Crystal record: Ga2Al4P3Sb3 (P-4m2)

The starting structure is that of AlSb (F-43m), with 1/2 of the Sb replaced by P and 1/3 of the Al replaced by Ga in one ordered arrangement.

Structure relaxed by r2SCAN in our DFT code. Also run on that structure: the hybrid HSE06 (VASP).

Computing times, on virtual CPUs of a shared AMD EPYC server
Method | k-points | One run
r2SCAN (our DFT code) | 6×6×2 | 63 s on 1 CPU
r2SCAN+D4 (VASP) | 6×6×2 | not given
M06-2X (VASP) | 3×3×1 | not given
HSE06 (VASP) | 3×3×1 | not given
One run is the wall time to compute the 12-atom cell from scratch, at fixed geometry with those k-points, plus any analysis of its bands, orbitals and charges, which differs between methods.

Spin-orbit coupling is left out of the properties listed below, though the crystal holds Sb. The formation energy's elemental references include orthorhombic P. For the thermal conductivity, force constants were fitted to randomly displaced supercells, with k-meshes of their own, for the phonons' Boltzmann equation with three-phonon, four-phonon and isotope scattering. The crystal is perfect, ordered and at its 0 K volume, and conduction and scattering by electrons are left out. With r2SCAN or PBEsol, half of about 90 measured crystals came within a fifth and nine in ten within a factor of 2, not counting the softest and most anharmonic, for which no value is given. A random alloy can conduct several times less than an ordered one, and tens of times less if its masses differ widely. A learned potential lacks long-range dipole forces, and is typically 10 to 25% from DFT.

data_Ga2Al4P3Sb3
_symmetry_space_group_name_H-M 'P-4m2'
_symmetry_Int_Tables_number 115
_cell_length_a 4.107
_cell_length_b 4.107
_cell_length_c 17.469
_cell_angle_alpha 90
_cell_angle_beta 90
_cell_angle_gamma 90
loop_
_atom_site_label
_atom_site_fract_x
_atom_site_fract_y
_atom_site_fract_z
Al1 0.5 0 0.2584
Al2 0 0.5 0.4072
P1 0.5 0.5 0
P2 0.5 0.5 0.3328
Ga1 0 0.5 0.0742
Sb1 0 0 0.1656
Sb2 0 0 0.5

Method | Band gap (eV) | Formation energy (eV/atom) | Volume per atom (Å³) | Mean lattice thermal conductivity at 300 K (W/(m K))
r2SCAN | 0.81 | −0.385 | 24.55 | 26.5
HSE06 | 1.15 | n/a | n/a | n/a

In r2SCAN the gap is direct; the valence edge is mainly Sb p and P p. M06-2X typically makes a semiconductor's gap 2.3 eV too wide. The hybrid M06-2X in the program VASP disagrees on the band gap, giving 3.30 eV. SOGGA in the program VASP disagrees on the formation energy, giving −0.172 eV/atom.

At 0 K, r2SCAN finds no imaginary vibration at the zone centre.